Crystal record: Ta4Al2CN (P312)

Ta4Al2CN was modelled from Ta4Al2CN (P-3m1) by rearranging the C and N atoms into a pattern of space group P312.

How was it computed?
The geometry is from r2SCAN (VASP, 520 eV cutoff) under symmetry constraints. Values from PBEsol (VASP) and the machine-learned potential PET-OMat-S follow a separate relaxation.

Computing times, on virtual CPUs of a shared Intel Xeon server
Method | k-points | One run
r2SCAN (VASP) | 7×7×2 | 3.8 min on 8 CPUs
PBEsol (VASP) | 7×7×2 | 4.2 min on 2 CPUs
PET-OMat-S | n/a | under 1 s on 1 CPU
One run is the wall time to compute the 24-atom cell from scratch, at fixed geometry with those k-points, plus any analysis of its bands, orbitals and charges, which differs between methods.

The formation energy's elemental references include diamond-cubic C. The density of states is a broadened average over interpolated bands, and can be 20% or more from the value at the Fermi level itself.

Where are the atoms?
data_Ta4Al2CN
_symmetry_space_group_name_H-M 'P312'
_symmetry_Int_Tables_number 149
_cell_length_a 5.233
_cell_length_b 5.233
_cell_length_c 14.178
_cell_angle_alpha 90
_cell_angle_beta 90
_cell_angle_gamma 120
loop_
_atom_site_label
_atom_site_fract_x
_atom_site_fract_y
_atom_site_fract_z
C1 0 0 0
C2 0.3333 0.6667 0
N1 0.6667 0.3333 0
C3 0 0 0.5
N2 0.3333 0.6667 0.5
N3 0.6667 0.3333 0.5
Al1 0.0005 0.3333 0.2491
Ta1 0.3332 0.3333 0.0914
Ta2 0 0.3333 0.5945

What does the calculation predict?
Formation energy (eV/atom): r2SCAN gives −0.667, PBEsol gives −0.658, PET-OMat-S gives −0.618
Volume per atom (Å³): r2SCAN gives 14.01, PBEsol gives 13.93, PET-OMat-S gives 14.34
Bulk modulus (GPa): PET-OMat-S gives 184
Density of states within 0.4 eV of E_F (states/eV per atom): r2SCAN gives 0.33, PBEsol gives 0.38

It has no band gap in r2SCAN, and the states at the Fermi level are mainly Ta d.

What is known of its stability?
At 0 K, PET-OMat-S finds no imaginary vibration at the zone centre. In r2SCAN another ordering, of space group P-3m1, lies 6 meV/atom lower.